Relaxed structures: ScPd6Sb

Biaxial strain was applied to ScPd6Sb in the (100) plane. Positive strain is tensile. Indices refer to the conventional cell of the ordered crystal (P4/mmm). The atoms and the rest of the lattice relaxed, so that the only stress is the imposed one.

ScPd6Sb (P4/mmm), relaxed in PBEsol (Quantum ESPRESSO):
{"group": "P4/mmm", "cell": {"a": 5.589, "c": 3.99}, "sites": [["Pd", "2f", 0, 0.5, 0], ["Pd", "4k", 0.2467, 0.2467, 0.5], ["Sb", "1c", 0.5, 0.5, 0], ["Sc", "1a", 0, 0, 0]]}

ScPd6Sb (P4/mmm), -1.2% biaxial strain in the (100) plane, relaxed in r2SCAN (VASP):
{"group": "Pmmm", "cell": {"a": 3.979, "b": 5.564, "c": 5.696}, "sites": [["Pd", "1c", 0, 0, 0.5], ["Pd", "1e", 0, 0.5, 0], ["Pd", "4v", 0.5, 0.2474, 0.2466], ["Sb", "1g", 0, 0.5, 0.5], ["Sc", "1a", 0, 0, 0]]}

ScPd6Sb (P4/mmm), -1.2% biaxial strain in the (100) plane, relaxed in PBEsol (Quantum ESPRESSO):
{"group": "Pmmm", "cell": {"a": 3.942, "b": 5.522, "c": 5.652}, "sites": [["Pd", "1c", 0, 0, 0.5], ["Pd", "1e", 0, 0.5, 0], ["Pd", "4v", 0.5, 0.2471, 0.2463], ["Sb", "1g", 0, 0.5, 0.5], ["Sc", "1a", 0, 0, 0]]}

ScPd6Sb (P4/mmm), +1.2% biaxial strain in the (100) plane, relaxed in r2SCAN (VASP):
{"group": "Pmmm", "cell": {"a": 4.075, "b": 5.577, "c": 5.699}, "sites": [["Pd", "1c", 0, 0, 0.5], ["Pd", "1e", 0, 0.5, 0], ["Pd", "4v", 0.5, 0.2472, 0.2463], ["Sb", "1g", 0, 0.5, 0.5], ["Sc", "1a", 0, 0, 0]]}

ScPd6Sb (P4/mmm), +1.2% biaxial strain in the (100) plane, relaxed in PBEsol (Quantum ESPRESSO):
{"group": "Pmmm", "cell": {"a": 4.038, "b": 5.537, "c": 5.657}, "sites": [["Pd", "1c", 0, 0, 0.5], ["Pd", "1e", 0, 0.5, 0], ["Pd", "4v", 0.5, 0.247, 0.2461], ["Sb", "1g", 0, 0.5, 0.5], ["Sc", "1a", 0, 0, 0]]}

ScPd6Sb (P4/mmm), +2.4% biaxial strain in the (100) plane, relaxed in r2SCAN (VASP):
{"group": "Pmmm", "cell": {"a": 4.124, "b": 5.531, "c": 5.767}, "sites": [["Pd", "1c", 0, 0, 0.5], ["Pd", "1e", 0, 0.5, 0], ["Pd", "4v", 0.5, 0.2474, 0.2456], ["Sb", "1g", 0, 0.5, 0.5], ["Sc", "1a", 0, 0, 0]]}

ScPd6Sb (P4/mmm), +2.4% biaxial strain in the (100) plane, relaxed in PBEsol (Quantum ESPRESSO):
{"group": "Pmmm", "cell": {"a": 4.085, "b": 5.492, "c": 5.724}, "sites": [["Pd", "1c", 0, 0, 0.5], ["Pd", "1e", 0, 0.5, 0], ["Pd", "4v", 0.5, 0.2472, 0.2455], ["Sb", "1g", 0, 0.5, 0.5], ["Sc", "1a", 0, 0, 0]]}

ScPd6Sb (P4/mmm), +2.4% biaxial strain in the (100) plane, other dimensions held, relaxed in r2SCAN (VASP):
{"group": "Pmmm", "cell": {"a": 4.124, "b": 5.632, "c": 5.767}, "sites": [["Pd", "1c", 0, 0, 0.5], ["Pd", "1e", 0, 0.5, 0], ["Pd", "4v", 0.5, 0.2469, 0.2458], ["Sb", "1g", 0, 0.5, 0.5], ["Sc", "1a", 0, 0, 0]]}

ScPd6Sb (P4/mmm), +2.4% biaxial strain in the (100) plane, other dimensions held, relaxed in PBEsol (Quantum ESPRESSO):
{"group": "Pmmm", "cell": {"a": 4.085, "b": 5.59, "c": 5.724}, "sites": [["Pd", "1c", 0, 0, 0.5], ["Pd", "1e", 0, 0.5, 0], ["Pd", "4v", 0.5, 0.2468, 0.2458], ["Sb", "1g", 0, 0.5, 0.5], ["Sc", "1a", 0, 0, 0]]}
